Relaxed structures: Ga3NAs2

Films of Ga3NAs2 with (11-20) faces were cut to different thicknesses. Each has the bulk's composition, and bare surfaces. Indices refer to the conventional cell of the ordered crystal (P3m1). The in-plane lattice was held at the bulk's, and all atoms relaxed.

The (11-20) surface of Ga3NAs2 (P3m1), 3.7 Å film, relaxed in LDA (VASP):
12
Lattice="9.1847 0 0 0 6.4269 0 0 0 14.8551" pbc="T T F"
As 5.316 5.735 6.038
As 2.108 3.202 6.104
Ga 3.176 5.174 7.048
N 8.266 1.243 7.24
Ga 9.161 2.883 7.219
Ga 6.416 1.043 7.33
Ga 6.416 4.256 7.525
N 8.266 4.456 7.615
Ga 9.161 6.097 7.636
Ga 3.176 1.961 7.807
As 5.316 2.522 8.817
As 2.108 6.416 8.751

The (11-20) surface of Ga3NAs2 (P3m1), 5.6 Å film, relaxed in LDA (VASP):
18
Lattice="9.1847 0 0 0 6.4269 0 0 0 16.7102" pbc="T T F"
As 2.072 3.118 6.089
As 5.625 5.25 6.1
Ga 3.246 5.144 6.663
Ga 6.476 0.958 6.757
N 8.297 1.284 6.887
Ga 9.002 3.045 6.987
As 2.178 0.078 8.355
Ga 8.908 0.094 8.355
As 5.262 2.337 8.355
Ga 2.816 2.417 8.355
N 8.35 4.391 8.355
Ga 6.379 4.501 8.355
Ga 9.002 3.045 9.723
N 8.297 1.284 9.823
Ga 6.476 0.958 9.953
Ga 3.246 5.144 10.047
As 2.072 3.118 10.621
As 5.625 5.25 10.611

The (11-20) surface of Ga3NAs2 (P3m1), 7.4 Å film, relaxed in LDA (VASP):
24
Lattice="9.1847 0 0 0 6.4269 0 0 0 18.5653" pbc="T T F"
As 2.045 3.106 6.04
As 5.613 5.279 6.002
Ga 3.252 5.086 6.691
Ga 6.495 0.913 6.842
N 8.294 1.288 7.123
Ga 9.077 3.021 7.203
Ga 2.956 2.281 8.153
Ga 6.389 4.449 8.197
As 2.158 0.024 8.337
Ga 8.904 0.021 8.405
As 5.36 2.291 8.377
N 8.342 4.376 8.401
N 8.342 1.163 10.165
As 2.158 3.238 10.228
Ga 8.904 3.234 10.161
As 5.36 5.505 10.188
Ga 6.389 1.236 10.368
Ga 2.956 5.495 10.412
N 8.294 4.501 11.442
Ga 9.077 6.234 11.362
Ga 6.495 4.126 11.724
Ga 3.252 1.872 11.875
As 2.045 6.319 12.525
As 5.613 2.066 12.563
